Relaxed structures: NiIn2

Films of NiIn2 with (101) faces were cut to different thicknesses. Each has the bulk's composition, and bare surfaces. The in-plane lattice was held at the bulk's, and all atoms relaxed.

NiIn2 (I4/mcm), relaxed in PBE (VASP):
{"group": "I4/mcm", "cell": {"a": 6.45, "c": 5.528}, "sites": [["In", "8h", 0.1755, 0.3245, 0], ["Ni", "4a", 0, 0, 0.25]]}

The (101) surface of NiIn2 (I4/mcm), 4.2 Å film, relaxed in PBE (VASP):
6
Lattice="5.3328 0.0001 0 -1.4327 5.1367 0 0 0 15.7239" pbc="T T F"
In -0.082 2.019 6.642
In 1.933 4.669 6.639
Ni -0.742 4.612 6.986
Ni 0.743 3.486 8.738
In 1.515 0.942 9.082
In 3.4 3.429 9.085

The (101) surface of NiIn2 (I4/mcm), 6.3 Å film, relaxed in PBE (VASP):
9
Lattice="5.3328 0.0001 0 -1.4327 5.1367 0 0 0 17.8225" pbc="T T F"
In 1.952 4.125 6.437
In -0.523 1.88 6.873
Ni -0.785 4.486 7.04
In 1.977 1.089 8.485
Ni 0.714 3.502 8.911
In 3.384 4.07 9.337
Ni 2.065 2.323 10.783
In -0.516 1.875 10.95
In 0.982 4.862 11.386

The (101) surface of NiIn2 (I4/mcm), 8.4 Å film, relaxed in PBE (VASP):
12
Lattice="5.3328 0.0001 0 -1.4327 5.1367 0 0 0 19.9212" pbc="T T F"
In 1.921 4.256 6.403
In -0.467 1.98 6.838
Ni -0.771 4.586 6.989
In 1.969 1.132 8.545
Ni 0.706 3.546 8.995
In 3.355 4.07 9.226
In -0.489 1.852 10.695
Ni 2.16 2.376 10.926
In 0.897 4.79 11.376
Ni 3.637 1.336 12.932
In 3.333 3.942 13.083
In 0.945 1.666 13.519

The (101) surface of NiIn2 (I4/mcm), 10.5 Å film, relaxed in PBE (VASP):
15
Lattice="5.3328 0.0001 0 -1.4327 5.1367 0 0 0 22.0199" pbc="T T F"
In 1.905 4.219 6.414
In 4.786 1.923 6.92
Ni -0.777 4.537 7.04
In 1.971 1.132 8.554
Ni 0.68 3.506 8.982
In 3.32 4.054 9.258
In 4.818 1.783 10.687
Ni 2.129 2.39 11.01
In 0.821 4.817 11.333
In 3.411 3.984 12.762
Ni 3.593 1.294 13.038
In 0.959 1.9 13.466
Ni 4.978 0.168 14.98
In 0.965 4.824 15.1
In 3.951 2.666 15.606
